Relaxed structures: RuAl

In RuAl, every Al atom was replaced by Si, Ti, Nb or Ta. Each began in the structure of RuAl, and the atoms and the lattice relaxed within its symmetry.

RuSi (Pm-3m), relaxed in PBE (SIESTA):
{"group": "Pm-3m", "cell": {"a": 2.946}, "sites": [["Ru", "1b", 0.5, 0.5, 0.5], ["Si", "1a", 0, 0, 0]]}

RuTi (Pm-3m), held on the lattice of RuAl, relaxed in LDA (GPAW):
{"group": "Pm-3m", "cell": {"a": 2.956}, "sites": [["Ru", "1b", 0.5, 0.5, 0.5], ["Ti", "1a", 0, 0, 0]]}
